Computed properties of BaSrBi4O8 (Cm)

This crystal was built from SrBi2O4 (C2/m) by replacing 50% of the Sr by Ba in an ordered pattern.

How was it computed?
We optimised the atoms and lattice with plane-wave r2SCAN+D3(BJ) in VASP, keeping the symmetry. For comparison we relaxed it with the hybrid HSE06+D3 (VASP).

Computing times, on virtual CPUs of a shared Intel Xeon server
Method | k-points | One run
r2SCAN+D3(BJ) (VASP) | 5×4×5 | not given
r2SCAN+D3(BJ) (GPAW) | 5×4×5 | 51 min on 8 CPUs
r2SCAN+rVV10 (VASP) | 5×4×5 | not given
HSE06+D3 (VASP) | 3×2×3 | not given
r2SCANh (VASP) | 3×2×3 | not given
One run is the wall time to compute the 14-atom cell from scratch, at fixed geometry with those k-points, plus any analysis of its bands, orbitals and charges, which differs between methods. Semilocal runs correct the energies, forces and stresses of HSE06+D3 (VASP) for a coarse k-mesh, and a single run's time leaves them out.

Spin-orbit coupling is left out of the properties listed below, though the crystal holds Bi. HSE06+D3 (VASP): In tests on layered crystals, this functional mostly had a layer's own lattice within 1%, but put the layers 2 to 3% too far apart. The HSE06+D3 k-mesh is coarse, which can put its gap about 0.1 eV off.

Where are the atoms?
The crystal is monoclinic (Cm). Its primitive cell in POSCAR format:
BaSrBi4O8
1.0
0 4.3846 0
-0.447 0 6.0634
9.7064 -2.1923 0.2414
O Ba Sr Bi
8 1 1 4
Direct
0.085 0.1658 0.1699
0.9116 0.8262 0.8233
0.2042 0.8377 0.4083
0.7979 0.1412 0.5957
0.3285 0.593 0.657
0.6666 0.4345 0.3332
0.4104 0.0726 0.8207
0.5989 0.9309 0.1978
0.2329 0.2684 0.4658
0.7638 0.7433 0.5277
0.1001 0.8127 0.2001
0.9019 0.1782 0.8038
0.4264 0.7265 0.8528
0.572 0.2689 0.1439

What does the calculation predict?
Band gap (eV): r2SCAN+D3(BJ) gives 3.06, HSE06+D3 gives 3.88
Formation energy (eV/atom): r2SCAN+D3(BJ) gives −1.903
Volume per atom (Å³): r2SCAN+D3(BJ) gives 18.47, HSE06+D3 gives 20.03
Harmonic-mean electron mass (m_e): r2SCAN+D3(BJ) gives 0.455

In r2SCAN+D3(BJ) the gap is nearly direct; the valence edge is mainly O p.

What is known of its stability?
At 0 K, the machine-learned potential MACE-MPA-0+D3(BJ) finds no imaginary vibration in a supercell of 56 atoms. Its r2SCAN+D3(BJ) energy of mixing from SrBi2O4 and BaBi2O4 in the C2/m structure is +4 meV/atom.